Computed properties of Cd4Ag5 (I4/mmm)

Cd4Ag5 was modelled from Au4Ag5 (I4/mmm) by replacing Au by Cd.

Structure relaxed by r2SCAN in the program VASP. Relaxed separately: PBEsol (VASP) and the machine-learned potential SevenNet-0.

Computing times, on virtual CPUs of a shared Intel Xeon server
Method | k-points | One run
r2SCAN (VASP) | 9×9×9 | not given
r2SCAN (GPAW) | 9×9×9 | 12 min on 8 CPUs
PBEsol (VASP) | 9×9×9 | not given
SevenNet-0 | n/a | under 1 s on 1 CPU
One run is the wall time to compute the 9-atom cell from scratch, at fixed geometry with those k-points, plus any analysis of its bands, orbitals and charges, which differs between methods.

The density of states is a broadened average over interpolated bands, and can be 20% or more from the value at the Fermi level itself.

{"space_group": "I4/mmm (No. 139)", "abc_angstrom": [8.926, 8.926, 4.234], "angles": [90, 90, 90], "sites": [["Ag", "2a", 0, 0, 0], ["Ag", "8h", 0.3348, 0.3348, 0], ["Cd", "8i", 0, 0.3237, 0]]}

Formation energy (eV/atom): r2SCAN gives −0.048, PBEsol gives −0.059, SevenNet-0 gives −0.059
Volume per atom (Å³): r2SCAN gives 18.74, PBEsol gives 18.08, SevenNet-0 gives 19.47
Bulk modulus (GPa): SevenNet-0 gives 73
Density of states at E_F (states/eV per atom): r2SCAN gives 0.27, PBEsol gives 0.28

It has no band gap in r2SCAN.

At 0 K, SevenNet-0 finds no imaginary vibration in a supercell of 72 atoms.